Relaxed structures: CsTiSe2

Biaxial strain was applied to CsTiSe2 in the (100) plane. Positive strain is tensile. Indices refer to the conventional cell of the ordered crystal (C2/c). The atoms and the rest of the lattice relaxed, so that the only stress is the imposed one.

CsTiSe2 (C2/c), -1% biaxial strain in the (100) plane, spin-polarized, relaxed in HSE06 (VASP):
{"group": "C2/c", "cell": {"a": 7.994, "b": 12.905, "c": 6.025, "beta": 111.84}, "sites": [["Cs", "4e", 0, 0.1467, 0.25], ["Se", "8f", 0.1882, 0.3965, 0.0994], ["Ti", "4e", 0, 0.4969, 0.75]]}

CsTiSe2 (C2/c), -1% biaxial strain in the (100) plane, spin-polarized, relaxed in PBEsol (VASP):
{"group": "C2/c", "cell": {"a": 7.735, "b": 12.518, "c": 6.01, "beta": 112.26}, "sites": [["Cs", "4e", 0, 0.1465, 0.25], ["Se", "8f", 0.195, 0.3942, 0.1018], ["Ti", "4e", 0, 0.4966, 0.75]]}

CsTiSe2 (C2/c), -1% biaxial strain in the (100) plane, spin-polarized, relaxed in r2SCAN (VASP):
{"group": "C2/c", "cell": {"a": 7.913, "b": 12.801, "c": 6.07, "beta": 112.16}, "sites": [["Cs", "4e", 0, 0.1467, 0.25], ["Se", "8f", 0.1909, 0.3956, 0.1005], ["Ti", "4e", 0, 0.4967, 0.75]]}

CsTiSe2 (C2/c), -2% biaxial strain in the (100) plane, spin-polarized, relaxed in HSE06 (VASP):
{"group": "C2/c", "cell": {"a": 8.05, "b": 12.775, "c": 5.964, "beta": 111.55}, "sites": [["Cs", "4e", 0, 0.1459, 0.25], ["Se", "8f", 0.1878, 0.3953, 0.0998], ["Ti", "4e", 0, 0.4968, 0.75]]}

CsTiSe2 (C2/c), -2% biaxial strain in the (100) plane, spin-polarized, relaxed in PBEsol (VASP):
{"group": "C2/c", "cell": {"a": 7.798, "b": 12.391, "c": 5.949, "beta": 111.87}, "sites": [["Cs", "4e", 0, 0.1452, 0.25], ["Se", "8f", 0.1946, 0.3932, 0.102], ["Ti", "4e", 0, 0.4964, 0.75]]}

CsTiSe2 (C2/c), -2% biaxial strain in the (100) plane, spin-polarized, relaxed in r2SCAN (VASP):
{"group": "C2/c", "cell": {"a": 7.975, "b": 12.672, "c": 6.009, "beta": 111.83}, "sites": [["Cs", "4e", 0, 0.1455, 0.25], ["Se", "8f", 0.1905, 0.3944, 0.1009], ["Ti", "4e", 0, 0.4965, 0.75]]}

CsTiSe2 (C2/c), -3% biaxial strain in the (100) plane, spin-polarized, relaxed in HSE06 (VASP):
{"group": "C2/c", "cell": {"a": 8.103, "b": 12.644, "c": 5.903, "beta": 111.22}, "sites": [["Cs", "4e", 0, 0.1449, 0.25], ["Se", "8f", 0.1877, 0.3942, 0.1002], ["Ti", "4e", 0, 0.4966, 0.75]]}

CsTiSe2 (C2/c), -3% biaxial strain in the (100) plane, spin-polarized, relaxed in PBEsol (VASP):
{"group": "C2/c", "cell": {"a": 7.862, "b": 12.265, "c": 5.888, "beta": 111.49}, "sites": [["Cs", "4e", 0, 0.1439, 0.25], ["Se", "8f", 0.1943, 0.3921, 0.1025], ["Ti", "4e", 0, 0.4961, 0.75]]}

CsTiSe2 (C2/c), -3% biaxial strain in the (100) plane, spin-polarized, relaxed in r2SCAN (VASP):
{"group": "C2/c", "cell": {"a": 8.038, "b": 12.543, "c": 5.948, "beta": 111.49}, "sites": [["Cs", "4e", 0, 0.144, 0.25], ["Se", "8f", 0.1901, 0.3933, 0.1013], ["Ti", "4e", 0, 0.4964, 0.75]]}

CsTiSe2 (C2/c), -3% biaxial strain in the (100) plane, other dimensions held, spin-polarized, relaxed in HSE06 (VASP):
{"group": "C2/c", "cell": {"a": 7.91, "b": 12.644, "c": 5.903, "beta": 111.57}, "sites": [["Cs", "4e", 0, 0.1459, 0.25], ["Se", "8f", 0.1913, 0.3938, 0.1009], ["Ti", "4e", 0, 0.4967, 0.75]]}

CsTiSe2 (C2/c), -3% biaxial strain in the (100) plane, other dimensions held, spin-polarized, relaxed in PBEsol (VASP):
{"group": "C2/c", "cell": {"a": 7.64, "b": 12.265, "c": 5.888, "beta": 112.04}, "sites": [["Cs", "4e", 0, 0.1458, 0.25], ["Se", "8f", 0.1986, 0.3914, 0.1037], ["Ti", "4e", 0, 0.4964, 0.75]]}

CsTiSe2 (C2/c), -3% biaxial strain in the (100) plane, other dimensions held, spin-polarized, relaxed in r2SCAN (VASP):
{"group": "C2/c", "cell": {"a": 7.821, "b": 12.543, "c": 5.948, "beta": 111.93}, "sites": [["Cs", "4e", 0, 0.1459, 0.25], ["Se", "8f", 0.1943, 0.3928, 0.1022], ["Ti", "4e", 0, 0.4965, 0.75]]}
